Relaxed structures: GaBAsP

A uniaxial stress strained GaBAsP along [1-100]. Positive strain is tensile. Indices refer to the conventional cell of the ordered crystal (R3m). The atoms and the rest of the lattice relaxed, so that the only stress is the imposed one.

GaBAsP (R3m), relaxed in LDA (CP2K):
{"group": "R3m", "cell": {"a": 3.581, "c": 17.766}, "sites": [["As", "3a", 0, 0, 0.4909], ["B", "3a", 0, 0, 0.1206], ["Ga", "3a", 0, 0, 0.6269], ["P", "3a", 0, 0, 0.0116]]}

GaBAsP (R3m), -0.75% uniaxial strain along [1-100], relaxed in r2SCAN+rVV10 (VASP):
{"group": "Cm", "cell": {"a": 6.204, "b": 3.615, "c": 6.313, "beta": 109.02}, "sites": [["As", "2a", 0.0087, 0.5, 0.5263], ["B", "2a", 0.3794, 0.5, 0.6385], ["Ga", "2a", 0.3737, 0, 0.1192], ["P", "2a", 0.4883, 0.5, 0.966]]}

GaBAsP (R3m), -0.75% uniaxial strain along [1-100], relaxed in rev-vdW-DF2 (VASP):
{"group": "Cm", "cell": {"a": 6.242, "b": 3.637, "c": 6.353, "beta": 109.01}, "sites": [["As", "2a", 0.0089, 0.5, 0.5271], ["B", "2a", 0.3796, 0.5, 0.639], ["Ga", "2a", 0.3736, 0, 0.1189], ["P", "2a", 0.488, 0.5, 0.965]]}

GaBAsP (R3m), -0.75% uniaxial strain along [1-100], relaxed in LDA (CP2K):
{"group": "Cm", "cell": {"a": 6.155, "b": 3.587, "c": 6.269, "beta": 108.99}, "sites": [["As", "2a", 0.009, 0.5, 0.5273], ["B", "2a", 0.3793, 0.5, 0.6381], ["Ga", "2a", 0.3738, 0, 0.1197], ["P", "2a", 0.4879, 0.5, 0.965]]}

GaBAsP (R3m), +0.75% uniaxial strain along [1-100], relaxed in r2SCAN+rVV10 (VASP):
{"group": "Cm", "cell": {"a": 6.298, "b": 3.603, "c": 6.32, "beta": 109.51}, "sites": [["As", "2a", 0.0087, 0.5, 0.5264], ["B", "2a", 0.3795, 0.5, 0.6385], ["Ga", "2a", 0.3724, 0, 0.1184], ["P", "2a", 0.4894, 0.5, 0.9667]]}

GaBAsP (R3m), +0.75% uniaxial strain along [1-100], relaxed in rev-vdW-DF2 (VASP):
{"group": "Cm", "cell": {"a": 6.336, "b": 3.625, "c": 6.359, "beta": 109.5}, "sites": [["As", "2a", 0.4908, 0, 0.4727], ["B", "2a", 0.1202, 0, 0.361], ["Ga", "2a", 0.1279, 0.5, 0.882], ["P", "2a", 0.0111, 0, 0.0343]]}

GaBAsP (R3m), +0.75% uniaxial strain along [1-100], relaxed in LDA (CP2K):
{"group": "Cm", "cell": {"a": 6.248, "b": 3.575, "c": 6.275, "beta": 109.49}, "sites": [["As", "2a", 0.4908, 0, 0.4726], ["B", "2a", 0.1206, 0, 0.3619], ["Ga", "2a", 0.1276, 0.5, 0.8812], ["P", "2a", 0.011, 0, 0.0343]]}

GaBAsP (R3m), +1.5% uniaxial strain along [1-100], relaxed in r2SCAN+rVV10 (VASP):
{"group": "Cm", "cell": {"a": 6.345, "b": 3.598, "c": 6.322, "beta": 109.73}, "sites": [["As", "2a", 0.009, 0.5, 0.5265], ["B", "2a", 0.3799, 0.5, 0.6385], ["Ga", "2a", 0.3714, 0, 0.118], ["P", "2a", 0.4897, 0.5, 0.967]]}

GaBAsP (R3m), +1.5% uniaxial strain along [1-100], relaxed in rev-vdW-DF2 (VASP):
{"group": "Cm", "cell": {"a": 6.383, "b": 3.619, "c": 6.362, "beta": 109.74}, "sites": [["As", "2a", 0.4907, 0, 0.4727], ["B", "2a", 0.1201, 0, 0.361], ["Ga", "2a", 0.1286, 0.5, 0.8824], ["P", "2a", 0.0106, 0, 0.034]]}

GaBAsP (R3m), +1.5% uniaxial strain along [1-100], relaxed in LDA (CP2K):
{"group": "Cm", "cell": {"a": 6.295, "b": 3.569, "c": 6.278, "beta": 109.72}, "sites": [["As", "2a", 0.0093, 0.5, 0.5275], ["B", "2a", 0.3796, 0.5, 0.6381], ["Ga", "2a", 0.3717, 0, 0.1184], ["P", "2a", 0.4894, 0.5, 0.966]]}

GaBAsP (R3m), +1.5% uniaxial strain along [1-100], other dimensions held, relaxed in r2SCAN+rVV10 (VASP):
{"group": "Cm", "cell": {"a": 6.345, "b": 3.609, "c": 6.327, "beta": 109.53}, "sites": [["As", "2a", 0.4908, 0, 0.4735], ["B", "2a", 0.1199, 0, 0.3613], ["Ga", "2a", 0.1287, 0.5, 0.8822], ["P", "2a", 0.0106, 0, 0.033]]}

GaBAsP (R3m), +1.5% uniaxial strain along [1-100], other dimensions held, relaxed in rev-vdW-DF2 (VASP):
{"group": "Cm", "cell": {"a": 6.383, "b": 3.631, "c": 6.367, "beta": 109.52}, "sites": [["As", "2a", 0.4905, 0, 0.4727], ["B", "2a", 0.1198, 0, 0.3608], ["Ga", "2a", 0.1288, 0.5, 0.8826], ["P", "2a", 0.0109, 0, 0.034]]}

GaBAsP (R3m), +1.5% uniaxial strain along [1-100], other dimensions held, relaxed in LDA (CP2K):
{"group": "Cm", "cell": {"a": 6.295, "b": 3.58, "c": 6.283, "beta": 109.51}, "sites": [["As", "2a", 0.4905, 0, 0.4726], ["B", "2a", 0.1202, 0, 0.3617], ["Ga", "2a", 0.1285, 0.5, 0.8818], ["P", "2a", 0.0108, 0, 0.034]]}
